Relaxed structures: ZrTe

In ZrTe, one Zr atom in 18 was replaced by Ti, Hf or Ta. All runs used one cell of 36 atoms, in which the atoms and the lattice relaxed.

Ti substituting for Zr in ZrTe (P-6m2), 1 in 18, relaxed in r2SCAN:
{"group": "R3m", "cell": {"a": 11.398, "c": 23.154}, "sites": [["Te", "9b", 0.2185, 0.1093, 0.918], ["Te", "9b", 0.2186, 0.1093, 0.082], ["Te", "9b", 0.2219, 0.111, 0.7499], ["Te", "9b", 0.222, 0.111, 0.2502], ["Te", "9b", 0.222, 0.444, 0.0835], ["Te", "9b", 0.222, 0.444, 0.2497], ["Ti", "3a", 0, 0, 0], ["Zr", "3a", 0, 0, 0.1667], ["Zr", "3a", 0, 0, 0.3336], ["Zr", "3a", 0, 0, 0.5001], ["Zr", "3a", 0, 0, 0.6664], ["Zr", "3a", 0, 0, 0.8332], ["Zr", "18c", 0.0002, 0.3334, 0.3333], ["Zr", "18c", 0.0005, 0.3348, 0.5]]}

Ti substituting for Zr in ZrTe (P-6m2), 1 in 18, relaxed in PBEsol:
{"group": "R3m", "cell": {"a": 11.192, "c": 23.054}, "sites": [["Te", "9b", 0.2183, 0.1091, 0.918], ["Te", "9b", 0.2183, 0.1092, 0.0819], ["Te", "9b", 0.2219, 0.111, 0.2502], ["Te", "9b", 0.222, 0.111, 0.7499], ["Te", "9b", 0.222, 0.444, 0.2497], ["Te", "9b", 0.222, 0.444, 0.0836], ["Ti", "3a", 0, 0, 0], ["Zr", "3a", 0, 0, 0.1668], ["Zr", "3a", 0, 0, 0.3337], ["Zr", "3a", 0, 0, 0.5001], ["Zr", "3a", 0, 0, 0.6663], ["Zr", "3a", 0, 0, 0.8331], ["Zr", "18c", 0.0001, 0.3335, 0], ["Zr", "18c", 0.0005, 0.335, 0.5]]}

Ti substituting for Zr in ZrTe (P-6m2), 1 in 18, relaxed in HSE06:
{"group": "R3m", "cell": {"a": 11.291, "c": 23.052}, "sites": [["Te", "9b", 0.2184, 0.1092, 0.918], ["Te", "9b", 0.2185, 0.1092, 0.0819], ["Te", "9b", 0.2219, 0.111, 0.2502], ["Te", "9b", 0.2219, 0.111, 0.7499], ["Te", "9b", 0.222, 0.444, 0.2497], ["Te", "9b", 0.222, 0.444, 0.0835], ["Ti", "3a", 0, 0, 0], ["Zr", "3a", 0, 0, 0.1667], ["Zr", "3a", 0, 0, 0.3336], ["Zr", "3a", 0, 0, 0.5001], ["Zr", "3a", 0, 0, 0.6664], ["Zr", "3a", 0, 0, 0.8332], ["Zr", "18c", 0, 0.3334, 0.3333], ["Zr", "18c", 0.0005, 0.3349, 0.5]]}

Hf substituting for Zr in ZrTe (P-6m2), 1 in 18, relaxed in r2SCAN:
{"group": "R3m", "cell": {"a": 11.404, "c": 23.223}, "sites": [["Hf", "3a", 0, 0, 0], ["Te", "9b", 0.2212, 0.1106, 0.917], ["Te", "9b", 0.2213, 0.1106, 0.083], ["Te", "9b", 0.2221, 0.111, 0.25], ["Te", "9b", 0.2221, 0.4443, 0.25], ["Te", "9b", 0.2221, 0.1111, 0.4168], ["Te", "9b", 0.2222, 0.4444, 0.4166], ["Zr", "3a", 0, 0, 0.1667], ["Zr", "3a", 0, 0, 0.3334], ["Zr", "3a", 0, 0, 0.5001], ["Zr", "3a", 0, 0, 0.6666], ["Zr", "3a", 0, 0, 0.8332], ["Zr", "18c", 0.0001, 0.3336, 0.5], ["Zr", "18c", 0.0004, 0.3334, 0]]}

Hf substituting for Zr in ZrTe (P-6m2), 1 in 18, relaxed in PBEsol:
{"group": "R3m", "cell": {"a": 11.198, "c": 23.129}, "sites": [["Hf", "3a", 0, 0, 0], ["Te", "9b", 0.2215, 0.1107, 0.9169], ["Te", "9b", 0.2215, 0.1108, 0.0831], ["Te", "9b", 0.2221, 0.111, 0.25], ["Te", "9b", 0.2221, 0.4443, 0.25], ["Te", "9b", 0.2221, 0.1111, 0.4168], ["Te", "9b", 0.2222, 0.4444, 0.4166], ["Zr", "3a", 0, 0, 0.1667], ["Zr", "3a", 0, 0, 0.3334], ["Zr", "3a", 0, 0, 0.5001], ["Zr", "3a", 0, 0, 0.6666], ["Zr", "3a", 0, 0, 0.8332], ["Zr", "18c", 0.0001, 0.3336, 0.5], ["Zr", "18c", 0.0004, 0.3334, 0]]}

Hf substituting for Zr in ZrTe (P-6m2), 1 in 18, relaxed in HSE06:
{"group": "R3m", "cell": {"a": 11.3, "c": 23.129}, "sites": [["Hf", "3a", 0, 0, 0], ["Te", "9b", 0.2216, 0.1108, 0.9168], ["Te", "9b", 0.2216, 0.1108, 0.0831], ["Te", "9b", 0.2221, 0.111, 0.25], ["Te", "9b", 0.2221, 0.1111, 0.4168], ["Te", "9b", 0.2222, 0.4443, 0.25], ["Te", "9b", 0.2222, 0.4444, 0.4166], ["Zr", "3a", 0, 0, 0.1667], ["Zr", "3a", 0, 0, 0.3334], ["Zr", "3a", 0, 0, 0.5001], ["Zr", "3a", 0, 0, 0.6666], ["Zr", "3a", 0, 0, 0.8332], ["Zr", "18c", 0.0001, 0.3335, 0.5], ["Zr", "18c", 0.0004, 0.3334, 0]]}

Ta substituting for Zr in ZrTe (P-6m2), 1 in 18, relaxed in r2SCAN:
{"group": "R3m", "cell": {"a": 11.399, "c": 23.118}, "sites": [["Ta", "3a", 0, 0, 0], ["Te", "9b", 0.219, 0.1095, 0.9178], ["Te", "9b", 0.2191, 0.1095, 0.0819], ["Te", "9b", 0.2215, 0.1107, 0.2501], ["Te", "9b", 0.2218, 0.4435, 0.2501], ["Te", "9b", 0.2221, 0.4442, 0.4165], ["Te", "9b", 0.2221, 0.1111, 0.4169], ["Zr", "3a", 0, 0, 0.1667], ["Zr", "3a", 0, 0, 0.3336], ["Zr", "3a", 0, 0, 0.5005], ["Zr", "3a", 0, 0, 0.6665], ["Zr", "3a", 0, 0, 0.8328], ["Zr", "18c", 0.0004, 0.3323, 0], ["Zr", "18c", 0.0013, 0.3336, 0.8333]]}

Ta substituting for Zr in ZrTe (P-6m2), 1 in 18, relaxed in PBEsol:
{"group": "R3m", "cell": {"a": 11.194, "c": 23.031}, "sites": [["Ta", "3a", 0, 0, 0], ["Te", "9b", 0.2193, 0.1096, 0.9176], ["Te", "9b", 0.2194, 0.1097, 0.0822], ["Te", "9b", 0.2215, 0.1107, 0.2501], ["Te", "9b", 0.2218, 0.4435, 0.2501], ["Te", "9b", 0.222, 0.111, 0.417], ["Te", "9b", 0.222, 0.4441, 0.4163], ["Zr", "3a", 0, 0, 0.1668], ["Zr", "3a", 0, 0, 0.3336], ["Zr", "3a", 0, 0, 0.5005], ["Zr", "3a", 0, 0, 0.6665], ["Zr", "3a", 0, 0, 0.8327], ["Zr", "18c", 0.0006, 0.3323, 0], ["Zr", "18c", 0.0012, 0.3335, 0.8333]]}

Ta substituting for Zr in ZrTe (P-6m2), 1 in 18, relaxed in HSE06:
{"group": "R3m", "cell": {"a": 11.299, "c": 23.006}, "sites": [["Ta", "3a", 0, 0, 0], ["Te", "9b", 0.2192, 0.1096, 0.9178], ["Te", "9b", 0.2193, 0.1096, 0.082], ["Te", "9b", 0.2215, 0.1107, 0.2501], ["Te", "9b", 0.2218, 0.4435, 0.2501], ["Te", "9b", 0.2221, 0.4442, 0.4165], ["Te", "9b", 0.2221, 0.1111, 0.4169], ["Zr", "3a", 0, 0, 0.1667], ["Zr", "3a", 0, 0, 0.3336], ["Zr", "3a", 0, 0, 0.5005], ["Zr", "3a", 0, 0, 0.6664], ["Zr", "3a", 0, 0, 0.8328], ["Zr", "18c", 0.0004, 0.3323, 0], ["Zr", "18c", 0.0013, 0.3337, 0.8333]]}
